CoCuC8N12 (Cmmm)

This crystal was modelled from MnC4N6 (P42/mnm) by replacing Mn by Cu, then replacing 50% of the Cu by Co in an ordered pattern.

How was it computed?
The geometry is from r2SCAN+rVV10 (VASP, 520 eV cutoff) under symmetry constraints. Single-point runs followed with the hybrid HSE06 (VASP).

Computing times, on virtual CPUs of a shared Intel Xeon server
Method | k-points | One run
r2SCAN+rVV10 (VASP) | 3×3×3 | not given
r2SCAN (Quantum ESPRESSO) | 3×3×3 | 37 min on 16 CPUs
HSE06 (VASP) | 2×2×2 | not given
HSEsol (VASP) | 2×2×2 | not given
One run is the wall time to compute the 22-atom cell from scratch, at fixed geometry with those k-points, plus any analysis of its bands, orbitals and charges, which differs between methods.

A machine-learned potential finds that this structure, once disturbed, distorts and gains at least 6 meV per atom. The formation energy's elemental references include diamond-cubic C. Bulk CoCuC8N12 was computed with parallel spins. At its relaxed geometry under rev-vdW-DF2, one antiparallel start ends about 20 meV per magnetic atom lower, so the moment, gap and stability given are not the ground state's. A review of the runs doubts the band gap and spin moment per atom from HSE06 (VASP), as the run may have ended in a false, metastable or unconverged electronic or spin state.

Where are the atoms?
The crystal is orthorhombic (Cmmm). Its primitive cell in extended XYZ format, in Å:
22
Lattice="6.6102 -0.0392 0 -0.0392 6.6102 0 0 0 7.2541" pbc="T T T"
C 2.025 2.025 1.136
C 4.546 4.546 6.118
C 1.16 5.411 4.772
C 5.411 1.16 2.482
C 4.546 4.546 1.136
C 2.025 2.025 6.118
C 5.411 1.16 4.772
C 1.16 5.411 2.482
N 1.59 1.59 0
N 4.981 4.981 0
N 1.581 4.99 3.627
N 4.99 1.581 3.627
N 2.327 2.327 2.222
N 4.244 4.244 5.032
N 0.875 5.696 5.87
N 5.696 0.875 1.384
N 4.244 4.244 2.222
N 2.327 2.327 5.032
N 5.696 0.875 5.87
N 0.875 5.696 1.384
Co 0 0 0
Cu 3.286 3.286 3.627

What is known of its stability?
In r2SCAN+rVV10 it is unstable against its elements.

What does the calculation predict?
Method | Band gap (eV) | Formation energy (eV/atom) | Spin moment per atom (μB) | Volume per atom (Å³)
r2SCAN+rVV10 | 0.24 | 0.323 | 0.09 | 14.41
HSE06 | 0.00 | n/a | 0.05 | n/a

The r2SCAN+rVV10 gap is so narrow that the bands may be crossed or inverted. With 4×4×4 k-points in place of 3×3×3, r2SCAN+rVV10 converged to another spin state. PBEsol+DMFT in the program w2dynamics has no result, as its moments came out too far above those with which the cell was relaxed.